Relaxed structures: GaAlN2

In GaAlN2, every Ga atom was replaced by B or Sc. Each began in the structure of GaAlN2, and the atoms and the lattice relaxed within its symmetry.

GaAlN2 (P-4m2), relaxed in RPBE (Quantum ESPRESSO):
{"group": "P-4m2", "cell": {"a": 3.181, "c": 4.486}, "sites": [["Al", "1c", 0.5, 0.5, 0.5], ["Ga", "1a", 0, 0, 0], ["N", "2g", 0, 0.5, 0.2632]]}

BAlN2 (P-4m2), relaxed in RPBE (Quantum ESPRESSO):
{"group": "P-4m2", "cell": {"a": 2.818, "c": 4.145}, "sites": [["Al", "1c", 0.5, 0.5, 0.5], ["B", "1a", 0, 0, 0], ["N", "2g", 0, 0.5, 0.2104]]}

BAlN2 (P-4m2), relaxed in SCAN (VASP):
{"group": "P-4m2", "cell": {"a": 2.797, "c": 4.106}, "sites": [["Al", "1c", 0.5, 0.5, 0.5], ["B", "1a", 0, 0, 0], ["N", "2g", 0, 0.5, 0.2114]]}

ScAlN2 (P-4m2), relaxed in RPBE (Quantum ESPRESSO):
{"group": "P-4m2", "cell": {"a": 3.29, "c": 4.697}, "sites": [["Al", "1c", 0.5, 0.5, 0.5], ["N", "2g", 0, 0.5, 0.2763], ["Sc", "1a", 0, 0, 0]]}

ScAlN2 (P-4m2), held on the lattice of GaAlN2, relaxed in PBEsol (VASP):
{"group": "P-4m2", "cell": {"a": 3.142, "c": 4.423}, "sites": [["Al", "1c", 0.5, 0.5, 0.5], ["N", "2g", 0, 0.5, 0.2783], ["Sc", "1a", 0, 0, 0]]}

ScAlN2 (P-4m2), held on the lattice of GaAlN2, relaxed in RPBE (Quantum ESPRESSO):
{"group": "P-4m2", "cell": {"a": 3.181, "c": 4.486}, "sites": [["Al", "1c", 0.5, 0.5, 0.5], ["N", "2g", 0, 0.5, 0.2788], ["Sc", "1a", 0, 0, 0]]}

ScAlN2 (P-4m2), held on the lattice of GaAlN2, relaxed in SCAN (VASP):
{"group": "P-4m2", "cell": {"a": 3.136, "c": 4.412}, "sites": [["Al", "1c", 0.5, 0.5, 0.5], ["N", "2g", 0, 0.5, 0.2811], ["Sc", "1a", 0, 0, 0]]}
